Hexagonal KNaS from first principles

KNaS was built from KLiS (P63/mmc) by replacing Li by Na.

HSE06: hybrid DFT (VASP), gave the structure
r2SCAN: meta-GGA DFT (VASP), relaxed for itself
MACE-MPA-0: machine-learned potential, relaxed for itself

Computing times, on virtual CPUs of a shared Intel Xeon server
Method | k-points | One run
HSE06 (VASP) | 6×6×3 | not given
r2SCAN (VASP) | 7×7×3 | not given
MS2 (GPAW) | 7×7×3 | 96 s on 2 CPUs
MN15-L (VASP) | 7×7×3 | not given
HSE03 (VASP) | 4×4×2 | not given
MACE-MPA-0 | n/a | under 1 s on 1 CPU
One run is the wall time to compute the 6-atom cell from scratch, at fixed geometry with those k-points, plus any analysis of its bands, orbitals and charges, which differs between methods. Semilocal runs correct the energies, forces and stresses of HSE06 (VASP) for a coarse k-mesh, and a single run's time leaves them out.

The cell's proportions changed by 28% as it relaxed. A machine-learned potential finds that this structure, once disturbed, distorts and gains at least 27 meV per atom. The formation energy's elemental references include the S8 molecule.

The crystal is hexagonal, P63/mmc (No. 194), with a = 4.708 Å, c = 8.102 Å. Its sites are Na 2c (1/3, 2/3, 1/4); S 2d (2/3, 1/3, 1/4); K 2a (0, 0, 0).

Property | Method and value
Band gap (eV) | HSE06 gives 3.28, r2SCAN gives 2.95
Formation energy (eV/atom) | HSE06 gives −1.106, r2SCAN gives −1.246, MACE-MPA-0 gives −1.039
Volume per atom (Å³) | HSE06 gives 25.92, r2SCAN gives 25.43, MACE-MPA-0 gives 26.37
Bulk modulus (GPa) | MACE-MPA-0 gives 23
Harmonic-mean electron mass (m_e) | r2SCAN gives 0.307

In HSE06 the gap is direct; the valence edge is mainly S p; the conduction edge is mainly S s, Na s and K s. LDA in the program GPAW disagrees on the volume per atom, giving 23.07 Å³. Local-orbital LDA in the program SIESTA disagrees on the volume per atom, giving 23.22 Å³.

A sample of this composition has been made, with a cell that fits Pnma (quoted by Materials Cloud entry 9971 (no authors or year given)).

At 0 K, PBEsol in the program VASP finds a vibration that is very soft or unstable.